Orthorhombic CuGe2P3 from first principles

The starting structure is a calculated one from the Alexandria database (agm002232596).

Method
We optimised the atoms and lattice with plane-wave r2SCAN in our DFT code, keeping the symmetry. For comparison we relaxed it with PBEsol (our DFT code), the machine-learned potential PET-OMat-S and the hybrid HSE06 (our DFT code).

Computing times, on virtual CPUs of a shared AMD EPYC server
Method | k-points | One run
r2SCAN (our DFT code) | 10×10×10 | 2.1 min on 1 CPU
PBEsol (our DFT code) | 10×10×10 | 80 s on 1 CPU
SCAN+rVV10 (VASP) | 10×10×10 | not given
r2SCAN+rVV10 (our DFT code) | 10×10×10 | 80 s on 1 CPU
HSE06 (our DFT code) | 8×8×8 | 85 s on 6 CPUs
HSE12+SOC (our DFT code) | 8×8×8 | 3.7 min on 16 CPUs
PET-OMat-S | n/a | under 1 s on 1 CPU
One run is the wall time to compute the 6-atom cell from scratch, at fixed geometry with those k-points, plus any analysis of its bands, orbitals and charges, which differs between methods.

The formation energy's elemental references include orthorhombic P. The density of states is a broadened average over interpolated bands, and can be 20% or more from the value at the Fermi level itself.

Structure
The crystal is orthorhombic (Imm2). Its primitive cell in POSCAR format:
CuGe2P3
1.0
-3.7837 0 0
0 0 -5.3664
1.8918 -5.6532 -2.6832
P Cu Ge
3 1 2
Direct
0.5 0.7744 0
0.1613 0.0883 0.3226
0.8387 0.4109 0.6774
0 0.002 0
0.3372 0.6798 0.6744
0.6628 0.3542 0.3256

Properties
Property | r2SCAN | PBEsol | PET-OMat-S | HSE06
Formation energy (eV/atom) | −0.137 | −0.110 | −0.097 | −0.129
Volume per atom (Å³) | 19.13 | 18.99 | 19.69 | 19.24
Bulk modulus (GPa) | 90 | 89 | 76 | n/a
Density of states at E_F (states/eV per atom) | 0.05 | 0.08 | n/a | n/a
Shear modulus (GPa) | 58 | 52 | 40 | n/a
Debye temperature from elasticity (K) | 449 | 426 | 378 | n/a
Highest phonon at Γ (cm⁻¹) | n/a | 394 | 376 | 417

It has no band gap in r2SCAN. BLYP in the program VASP disagrees on the volume per atom, giving 21.11 Å³.

Experiment
The measured bulk modulus is 86.7 GPa (quoted by Eur. Phys. J. Appl. Phys. 100, 29, 2025; on samples of about this composition whose sites are disordered), while r2SCAN gives 90 GPa.

Stability
At 0 K, PBEsol finds no imaginary vibration at the zone centre.